Relaxed structures: Hf4CN3

In Hf4CN3, every Hf atom was replaced by Ti or Zr. Each began in the structure of Hf4CN3, and the atoms and the lattice relaxed within its symmetry.

Hf4CN3 (Pmmm), relaxed in r2SCAN (VASP):
{"group": "Pmmm", "cell": {"a": 3.216, "b": 4.53, "c": 6.437}, "sites": [["C", "1b", 0.5, 0, 0], ["Hf", "1f", 0.5, 0.5, 0], ["Hf", "1h", 0.5, 0.5, 0.5], ["Hf", "2q", 0, 0, 0.2448], ["N", "1d", 0.5, 0, 0.5], ["N", "2r", 0, 0.5, 0.2549]]}

Hf4CN3 (Pmmm), relaxed in PBEsol (VASP):
{"group": "Pmmm", "cell": {"a": 3.199, "b": 4.51, "c": 6.402}, "sites": [["C", "1b", 0.5, 0, 0], ["Hf", "1f", 0.5, 0.5, 0], ["Hf", "1h", 0.5, 0.5, 0.5], ["Hf", "2q", 0, 0, 0.2464], ["N", "1d", 0.5, 0, 0.5], ["N", "2r", 0, 0.5, 0.2536]]}

Hf4CN3 (Pmmm), relaxed in LDA (GPAW):
{"group": "Pmmm", "cell": {"a": 3.183, "b": 4.489, "c": 6.367}, "sites": [["C", "1b", 0.5, 0, 0], ["Hf", "1f", 0.5, 0.5, 0], ["Hf", "1h", 0.5, 0.5, 0.5], ["Hf", "2q", 0, 0, 0.2467], ["N", "1d", 0.5, 0, 0.5], ["N", "2r", 0, 0.5, 0.2532]]}

Hf4CN3 (Pmmm), relaxed in TM (VASP):
{"group": "Pmmm", "cell": {"a": 3.21, "b": 4.524, "c": 6.424}, "sites": [["C", "1b", 0.5, 0, 0], ["Hf", "1f", 0.5, 0.5, 0], ["Hf", "1h", 0.5, 0.5, 0.5], ["Hf", "2q", 0, 0, 0.2454], ["N", "1d", 0.5, 0, 0.5], ["N", "2r", 0, 0.5, 0.254]]}

Ti4CN3 (Pmmm), relaxed in r2SCAN (VASP):
{"group": "Pmmm", "cell": {"a": 3.011, "b": 4.259, "c": 6.034}, "sites": [["C", "1b", 0.5, 0, 0], ["N", "1d", 0.5, 0, 0.5], ["N", "2r", 0, 0.5, 0.2528], ["Ti", "1f", 0.5, 0.5, 0], ["Ti", "1h", 0.5, 0.5, 0.5], ["Ti", "2q", 0, 0, 0.2466]]}

Zr4CN3 (Pmmm), relaxed in r2SCAN (VASP):
{"group": "Pmmm", "cell": {"a": 3.268, "b": 4.61, "c": 6.546}, "sites": [["C", "1b", 0.5, 0, 0], ["N", "1d", 0.5, 0, 0.5], ["N", "2r", 0, 0.5, 0.2543], ["Zr", "1f", 0.5, 0.5, 0], ["Zr", "1h", 0.5, 0.5, 0.5], ["Zr", "2q", 0, 0, 0.2462]]}

Zr4CN3 (Pmmm), relaxed in LDA (GPAW):
{"group": "Pmmm", "cell": {"a": 3.214, "b": 4.536, "c": 6.432}, "sites": [["C", "1b", 0.5, 0, 0], ["N", "1d", 0.5, 0, 0.5], ["N", "2r", 0, 0.5, 0.2529], ["Zr", "1f", 0.5, 0.5, 0], ["Zr", "1h", 0.5, 0.5, 0.5], ["Zr", "2q", 0, 0, 0.2482]]}

Zr4CN3 (Pmmm), relaxed in TM (VASP):
{"group": "Pmmm", "cell": {"a": 3.26, "b": 4.601, "c": 6.529}, "sites": [["C", "1b", 0.5, 0, 0], ["N", "1d", 0.5, 0, 0.5], ["N", "2r", 0, 0.5, 0.2536], ["Zr", "1f", 0.5, 0.5, 0], ["Zr", "1h", 0.5, 0.5, 0.5], ["Zr", "2q", 0, 0, 0.2466]]}

Ti4CN3 (Pmmm), held on the lattice of Hf4CN3, relaxed in r2SCAN (VASP):
{"group": "Pmmm", "cell": {"a": 3.216, "b": 4.53, "c": 6.437}, "sites": [["C", "1b", 0.5, 0, 0], ["N", "1d", 0.5, 0, 0.5], ["N", "2r", 0, 0.5, 0.2541], ["Ti", "1f", 0.5, 0.5, 0], ["Ti", "1h", 0.5, 0.5, 0.5], ["Ti", "2q", 0, 0, 0.2423]]}

Ti4CN3 (Pmmm), held on the lattice of Hf4CN3, relaxed in PBEsol (VASP):
{"group": "Pmmm", "cell": {"a": 3.199, "b": 4.51, "c": 6.402}, "sites": [["C", "1b", 0.5, 0, 0], ["N", "1d", 0.5, 0, 0.5], ["N", "2r", 0, 0.5, 0.2534], ["Ti", "1f", 0.5, 0.5, 0], ["Ti", "1h", 0.5, 0.5, 0.5], ["Ti", "2q", 0, 0, 0.2436]]}

Ti4CN3 (Pmmm), held on the lattice of Hf4CN3, relaxed in LDA (GPAW):
{"group": "Pmmm", "cell": {"a": 3.183, "b": 4.489, "c": 6.367}, "sites": [["C", "1b", 0.5, 0, 0], ["N", "1d", 0.5, 0, 0.5], ["N", "2r", 0, 0.5, 0.2531], ["Ti", "1f", 0.5, 0.5, 0], ["Ti", "1h", 0.5, 0.5, 0.5], ["Ti", "2q", 0, 0, 0.2443]]}
